Relaxed structures: Hf3Zr3N4

A uniaxial stress strained Hf3Zr3N4 along [001]. Positive strain is tensile. Indices refer to the conventional cell of the ordered crystal (Cm). On the hexagonal axes of the simpler crystal in which Zr and Hf aren't told apart, [001] is of the type <10-10>. The atoms and the rest of the lattice relaxed, so that the only stress is the imposed one.

Hf3Zr3N4 (Cm), -2% uniaxial strain along [001], relaxed in PBEsol (VASP):
{"group": "Cm", "cell": {"a": 15.75, "b": 3.229, "c": 5.45, "beta": 97.68}, "sites": [["Hf", "2a", 0.0005, 0.5, 0.4997], ["Hf", "2a", 0.3343, 0.5, 0.6036], ["Hf", "2a", 0.4997, 0.5, 0.0007], ["N", "2a", 0.0809, 0, 0.697], ["N", "2a", 0.0811, 0.5, 0.1964], ["N", "2a", 0.4181, 0, 0.7998], ["N", "2a", 0.4184, 0.5, 0.3065], ["Zr", "2a", 0.1667, 0.5, 0.8958], ["Zr", "2a", 0.1681, 0, 0.3982], ["Zr", "2a", 0.3323, 0, 0.1022]]}

Hf3Zr3N4 (Cm), -1% uniaxial strain along [001], relaxed in PBEsol (VASP):
{"group": "Cm", "cell": {"a": 15.695, "b": 3.22, "c": 5.506, "beta": 97.3}, "sites": [["Hf", "2a", 0.0005, 0.5, 0.4996], ["Hf", "2a", 0.3344, 0.5, 0.6069], ["Hf", "2a", 0.4997, 0.5, 0.0007], ["N", "2a", 0.0809, 0, 0.6958], ["N", "2a", 0.0811, 0.5, 0.1952], ["N", "2a", 0.4181, 0, 0.8009], ["N", "2a", 0.4185, 0.5, 0.3079], ["Zr", "2a", 0.1665, 0.5, 0.8926], ["Zr", "2a", 0.1681, 0, 0.3952], ["Zr", "2a", 0.3323, 0, 0.1052]]}

Hf3Zr3N4 (Cm), +1% uniaxial strain along [001], relaxed in PBEsol (VASP):
{"group": "Cm", "cell": {"a": 15.587, "b": 3.204, "c": 5.617, "beta": 96.55}, "sites": [["Hf", "2a", 0.0005, 0.5, 0.4994], ["Hf", "2a", 0.3346, 0.5, 0.6143], ["Hf", "2a", 0.4997, 0.5, 0.0007], ["N", "2a", 0.0811, 0.5, 0.1927], ["N", "2a", 0.0811, 0, 0.693], ["N", "2a", 0.4179, 0, 0.8032], ["N", "2a", 0.4185, 0.5, 0.3107], ["Zr", "2a", 0.1662, 0.5, 0.8855], ["Zr", "2a", 0.1678, 0, 0.388], ["Zr", "2a", 0.3326, 0, 0.1125]]}

Hf3Zr3N4 (Cm), +2% uniaxial strain along [001], relaxed in PBEsol (VASP):
{"group": "Cm", "cell": {"a": 15.541, "b": 3.197, "c": 5.673, "beta": 96.41}, "sites": [["Hf", "2a", 0.0005, 0.5, 0.4994], ["Hf", "2a", 0.3347, 0.5, 0.6161], ["Hf", "2a", 0.4997, 0.5, 0.0006], ["N", "2a", 0.0811, 0.5, 0.1921], ["N", "2a", 0.0812, 0, 0.6924], ["N", "2a", 0.4178, 0, 0.8037], ["N", "2a", 0.4185, 0.5, 0.3114], ["Zr", "2a", 0.1661, 0.5, 0.8838], ["Zr", "2a", 0.1676, 0, 0.386], ["Zr", "2a", 0.3329, 0, 0.1146]]}

Hf3Zr3N4 (Cm), +2% uniaxial strain along [001], other dimensions held, relaxed in PBEsol (VASP):
{"group": "Cm", "cell": {"a": 15.644, "b": 3.211, "c": 5.673, "beta": 96.96}, "sites": [["Hf", "2a", 0.0005, 0.5, 0.4993], ["Hf", "2a", 0.335, 0.5, 0.6137], ["Hf", "2a", 0.4997, 0.5, 0.0007], ["N", "2a", 0.0809, 0.5, 0.1932], ["N", "2a", 0.081, 0, 0.6937], ["N", "2a", 0.418, 0, 0.8023], ["N", "2a", 0.4186, 0.5, 0.3103], ["Zr", "2a", 0.1658, 0.5, 0.8862], ["Zr", "2a", 0.1674, 0, 0.3885], ["Zr", "2a", 0.333, 0, 0.1121]]}
